Pt2Co2SiSn3 (Pm)

Pt2Co2SiSn3 was modelled from Pt2Ni2SiGe3 (Pm; itself made from NiGe by substitution) by replacing Ni by Co, then replacing Ge by Sn.

How was it computed?
PBEsol: plane-wave DFT (VASP), gave the structure
PET-OMat-S: machine-learned potential, relaxed for itself

Computing times, on virtual CPUs of a shared Intel Xeon server
Method | k-points | One run
PBEsol (VASP) | 8×11×7 | 2.6 min on 4 CPUs
r2SCAN+rVV10 (VASP) | 8×11×7 | 14 min on 2 CPUs
PET-OMat-S | n/a | under 1 s on 1 CPU
One run is the wall time to compute the 8-atom cell from scratch, at fixed geometry with those k-points, plus any analysis of its bands, orbitals and charges, which differs between methods.

The properties listed below are for a state with no moment on Co. The density of states is a broadened average over interpolated bands, and can be 20% or more from the value at the Fermi level itself.

Where are the atoms?
Monoclinic, Pm (No. 6), with a = 5.312 Å, b = 3.844 Å, c = 6.658 Å, β = 90.0°
Si 1a (0.786, 0, 0.085)
Co 1a (0.991, 0, 0.762), 1b (0.988, 1/2, 0.238)
Sn 1b (0.212, 1/2, 0.914), 1a (0.234, 0, 0.417), 1b (0.765, 1/2, 0.579)
Pt 1a (0.509, 0, 0.777), 1b (0.515, 1/2, 0.227)

What does the calculation predict?
Property | PBEsol | PET-OMat-S
Formation energy (eV/atom) | −0.379 | −0.334
Volume per atom (Å³) | 16.99 | 17.72
Bulk modulus (GPa) | n/a | 127
Density of states at E_F (states/eV per atom) | 0.52 | n/a

It has no band gap in PBEsol.

What is known of its stability?
At 0 K, PET-OMat-S finds no imaginary vibration in a supercell of 64 atoms.